CsAsS3 (Immm)

This crystal was derived from CsPS3 (Immm) by replacing P by As.

Method
The geometry is from HSE06 (VASP, 450 eV cutoff) under symmetry constraints. Values from r2SCAN (VASP) and the machine-learned potential PET-MAD-S 1.6 follow a separate relaxation.

Computing times, on virtual CPUs of a shared Intel Xeon server
Method | k-points | One run
HSE06 (VASP) | 2×2×2 | 6.2 min on 1 CPU
r2SCAN (VASP) | 5×5×5 | 3.1 min on 2 CPUs
MS1 (VASP) | 5×5×5 | 3.6 min on 2 CPUs
DSH (VASP) | 3×3×3 | 2 min on 16 CPUs
PET-MAD-S 1.6 | n/a | under 1 s on 1 CPU
One run is the wall time to compute the 10-atom cell from scratch, at fixed geometry with those k-points, plus any analysis of its bands, orbitals and charges, which differs between methods. One run of DSH (VASP) leaves out the run for its permittivity. Semilocal runs correct the energies, forces and stresses of HSE06 (VASP) for a coarse k-mesh, and a single run's time leaves them out.

The formation energy's elemental references include the S8 molecule. The HSE06 k-mesh is coarse, which can put its gap about 0.1 eV off.

Structure
The crystal is orthorhombic (Immm). Its primitive cell in POSCAR format:
CsAsS3
1.0
-3.7043 4.6623 4.9706
3.7043 -4.6623 4.9706
3.7043 4.6623 -4.9706
As S Cs
2 6 2
Direct
0.3425 0.3425 0
0.6575 0.6575 0
0.6753 0.5 0.1753
0.3247 0.5 0.8247
0.2357 0.4783 0.2426
0.7643 0.5217 0.7574
0.2357 0.993 0.7574
0.7643 0.007 0.2426
0.2568 0 0.2568
0.7432 0 0.7432

Stability
At 0 K, PBEsol in the program GPAW finds no imaginary vibration at the zone centre.

Properties
Property | Method and value
Band gap (eV) | HSE06 gives 2.70, r2SCAN gives 1.74
Formation energy (eV/atom) | HSE06 gives −0.567, r2SCAN gives −0.638, PET-MAD-S 1.6 gives −0.653
Volume per atom (Å³) | HSE06 gives 34.34, r2SCAN gives 32.46, PET-MAD-S 1.6 gives 32.15
Bulk modulus (GPa) | HSE06 gives 7, r2SCAN gives 9, PET-MAD-S 1.6 gives 10
Harmonic-mean electron mass (m_e) | r2SCAN gives 1.381

In HSE06 the gap is nearly direct. The hybrid DSH in the program VASP disagrees on the band gap, giving 3.93 eV. PBEsol in the program GPAW disagrees on the harmonic-mean electron mass, giving 0.953 m_e.